Orthorhombic SrMgHfZrO6 from first principles

This crystal was built from Ba2HfTiO6 (Pm; itself made from BaTiO3 by substitution) by replacing Ba by Sr, then replacing 50% of the Sr by Mg in an ordered pattern, then replacing Ti by Zr.

Method
PBEsol: plane-wave DFT (VASP), gave the structure
SevenNet-0+D3(BJ): machine-learned potential, relaxed for itself

Computing times, on virtual CPUs of a shared server
Method | k-points | One run
PBEsol (VASP) | 6×5×5 | 3.8 min on 1 CPU
SevenNet-0+D3(BJ) | n/a | under 1 s on 1 CPU
One run is the wall time to compute the 10-atom cell from scratch, at fixed geometry with those k-points, plus any analysis of its bands, orbitals and charges, which differs between methods.

A machine-learned potential finds that this structure, once disturbed, distorts and gains at least 93 meV per atom.

Properties
Property | PBEsol | SevenNet-0+D3(BJ)
Band gap (eV) | 2.84 | n/a
Formation energy (eV/atom) | −3.183 | −3.141
Volume per atom (Å³) | 14.00 | 14.36
Harmonic-mean electron mass (m_e) | 0.447 | n/a

In PBEsol the gap is indirect; the valence edge is mainly O p; the conduction edge is mainly O s and Mg s.

Stability
At 0 K, SevenNet-0+D3(BJ) finds it unstable, with imaginary vibration at the zone centre (down to 28i cm⁻¹).

Structure
The crystal is orthorhombic, Pmm2 (No. 25), with a = 5.781 Å, b = 5.786 Å, c = 4.186 Å. Its sites are O 1a (0, 0, 0.035), 4i (0.245, 0.257, 0.573), 1d (1/2, 1/2, 0.038); Zr 1a (0, 0, 0.504); Mg 1b (0, 1/2, 0.709); Sr 1c (1/2, 0, 0.972); Hf 1d (1/2, 1/2, 0.508). Sr has 8 O at 2.68 to 2.91 Å; Hf has 6 O at 1.97 to 2.22 Å; Mg has 4 O at 2.08 Å.